Relaxed structures: Mg2YCu9

One point defect at a time was put into Mg2YCu9: Mg vacancy; Cu-on-Mg antisite. The perfect cell has 36 atoms. Its lattice was held, and the atoms relaxed.

Mg2YCu9 (C2/m), relaxed in r2SCAN:
{"group": "C2/m", "cell": {"a": 8.618, "b": 4.976, "c": 8.479, "beta": 109.81}, "sites": [["Cu", "2d", 0, 0.5, 0.5], ["Cu", "4i", 0.0855, 0.5, 0.2533], ["Cu", "4i", 0.1667, 0.5, 0.0006], ["Cu", "8j", 0.1659, 0.2482, 0.7466], ["Mg", "4i", 0.145, 0, 0.4353], ["Y", "2a", 0, 0, 0]]}

Mg2YCu9 (C2/m), relaxed in PBEsol:
{"group": "C2/m", "cell": {"a": 8.571, "b": 4.948, "c": 8.447, "beta": 109.77}, "sites": [["Cu", "2d", 0, 0.5, 0.5], ["Cu", "4i", 0.0855, 0.5, 0.253], ["Cu", "4i", 0.1668, 0.5, 0.0006], ["Cu", "8j", 0.166, 0.2483, 0.7469], ["Mg", "4i", 0.1446, 0, 0.4339], ["Y", "2a", 0, 0, 0]]}

A neutral Mg vacancy in Mg2YCu9 (C2/m), 36-atom cell, relaxed in r2SCAN:
35
Lattice="2.4879 1.4364 7.977 -7.4637 -4.3092 0 7.4637 -4.3092 0" pbc="T T T"
Cu -2.479 -7.167 0.016
Cu -4.994 -2.883 0.014
Cu 0.017 -2.873 0.016
Cu -2.49 -1.438 0.004
Y -0.002 -0.001 0.039
Cu -1.256 -6.437 2.017
Cu 1.259 -6.437 2.016
Cu -4.945 -4.309 2.016
Cu -0.001 -4.289 2.03
Cu 4.948 -4.308 2.011
Cu -3.75 -2.165 2.026
Cu -1.257 -2.179 2.011
Cu 1.261 -2.178 2.017
Cu 3.749 -2.165 2.03
Mg -2.488 -4.31 3.5
Mg 2.487 -4.309 3.5
Cu 0.002 -5.714 3.993
Cu -2.518 -1.454 3.991
Cu 2.516 -1.45 3.993
Mg 5.109 -2.951 4.455
Mg -5.103 -2.946 4.467
Mg -0.001 -2.719 4.455
Cu -1.254 -5.03 5.958
Cu 1.256 -5.031 5.956
Cu 3.724 -5.021 5.956
Cu -2.486 -2.882 5.956
Cu 2.481 -2.88 5.958
Cu 7.463 -2.879 5.981
Cu -1.242 -0.717 5.98
Cu 1.238 -0.715 5.981
Cu 3.734 -0.706 5.956
Y 0 -2.872 7.942
Y 4.977 -2.873 7.942
Cu 2.487 -4.311 7.975
Cu 4.973 0 7.975

A neutral Mg vacancy in Mg2YCu9 (C2/m), 36-atom cell, relaxed in PBEsol:
35
Lattice="2.4741 1.4284 7.9489 -7.4224 -4.2853 0 7.4224 -4.2853 0" pbc="T T T"
Cu -2.466 -7.127 0.014
Cu -4.966 -2.867 0.013
Cu 0.017 -2.858 0.014
Cu -2.477 -1.43 0.003
Y -0.003 -0.002 0.044
Cu -1.247 -6.407 2.009
Cu 1.249 -6.407 2.008
Cu -4.924 -4.285 2.008
Cu 0 -4.267 2.019
Cu 4.927 -4.283 2.003
Cu -3.729 -2.153 2.016
Cu -1.246 -2.162 2.003
Cu 1.25 -2.162 2.009
Cu 3.727 -2.152 2.019
Mg -2.475 -4.286 3.475
Mg 2.473 -4.285 3.475
Cu 0.002 -5.684 3.979
Cu -2.503 -1.445 3.976
Cu 2.501 -1.442 3.979
Mg 5.088 -2.938 4.446
Mg -0.001 -2.695 4.446
Mg -5.082 -2.934 4.458
Cu -1.246 -4.998 5.938
Cu 1.247 -4.999 5.936
Cu 3.701 -4.996 5.937
Cu -2.476 -2.867 5.937
Cu 2.472 -2.865 5.938
Cu 3.717 -0.706 5.936
Cu 7.422 -2.862 5.963
Cu -1.235 -0.713 5.962
Cu 1.232 -0.712 5.963
Cu 2.473 -4.287 7.946
Y 0 -2.854 7.918
Y 4.95 -2.858 7.918
Cu 4.946 0 7.946

A neutral Cu-on-Mg antisite in Mg2YCu9 (C2/m), 36-atom cell, relaxed in r2SCAN:
36
Lattice="2.4879 1.4364 7.977 -7.4637 -4.3092 0 7.4637 -4.3092 0" pbc="T T T"
Y -2.488 -4.31 0.013
Y 2.487 -4.309 0.013
Y 0.001 0.001 0.107
Cu -1.242 -6.486 2.028
Cu 1.243 -6.486 2.027
Cu -4.996 -4.299 2.027
Cu -0.001 -4.298 2.023
Cu 4.995 -4.301 2.028
Cu -3.74 -2.159 2.024
Cu 3.741 -2.161 2.023
Cu -1.228 -2.142 2.028
Cu 1.226 -2.142 2.028
Mg -2.489 -4.309 3.482
Mg 2.488 -4.31 3.482
Cu 0.003 0.002 3.483
Cu 0.001 -5.755 3.984
Cu -2.483 -1.434 3.986
Cu 2.48 -1.431 3.984
Mg -5.06 -2.922 4.48
Mg 5.062 -2.924 4.469
Mg -0.001 -2.772 4.469
Cu 7.465 -2.89 5.941
Cu -1.229 -0.71 5.936
Cu 1.23 -0.709 5.941
Cu -1.249 -5.021 5.951
Cu 1.251 -5.023 5.952
Cu 3.722 -5.026 5.954
Cu -2.492 -2.882 5.954
Cu 2.491 -2.881 5.951
Cu 3.739 -0.714 5.952
Cu 2.485 -4.312 7.971
Cu -2.482 -1.433 7.974
Cu 2.486 -1.431 7.975
Cu 7.468 -1.441 7.975
Cu -0.001 -0.001 7.966
Cu 4.972 -0.001 7.971

A neutral Cu-on-Mg antisite in Mg2YCu9 (C2/m), 36-atom cell, relaxed in PBEsol:
36
Lattice="2.4741 1.4284 7.9489 -7.4224 -4.2853 0 7.4224 -4.2853 0" pbc="T T T"
Y -2.475 -4.286 0.011
Y 2.473 -4.285 0.011
Y 0.001 0.001 0.112
Cu -1.234 -6.452 2.02
Cu 1.235 -6.452 2.018
Cu -4.97 -4.275 2.018
Cu -0.001 -4.275 2.013
Cu 4.971 -4.277 2.02
Cu -3.719 -2.147 2.015
Cu -1.219 -2.127 2.02
Cu 1.218 -2.128 2.02
Cu 3.72 -2.148 2.013
Mg -2.475 -4.285 3.457
Mg 2.474 -4.286 3.457
Cu 0.002 0.001 3.455
Cu 0.001 -5.725 3.97
Cu -2.468 -1.425 3.972
Cu 2.465 -1.422 3.97
Mg -5.033 -2.906 4.476
Mg 5.035 -2.908 4.463
Mg 0 -2.756 4.463
Cu -1.242 -4.992 5.932
Cu 1.243 -4.994 5.933
Cu 3.701 -5 5.935
Cu -2.48 -2.866 5.935
Cu 2.478 -2.865 5.932
Cu 7.423 -2.873 5.923
Cu -1.223 -0.706 5.918
Cu 1.223 -0.706 5.923
Cu 3.719 -0.712 5.933
Cu 2.471 -4.287 7.943
Cu -2.468 -1.425 7.947
Cu 2.472 -1.423 7.948
Cu 7.426 -1.433 7.948
Cu -0.001 -0.001 7.939
Cu 4.945 -0.001 7.943
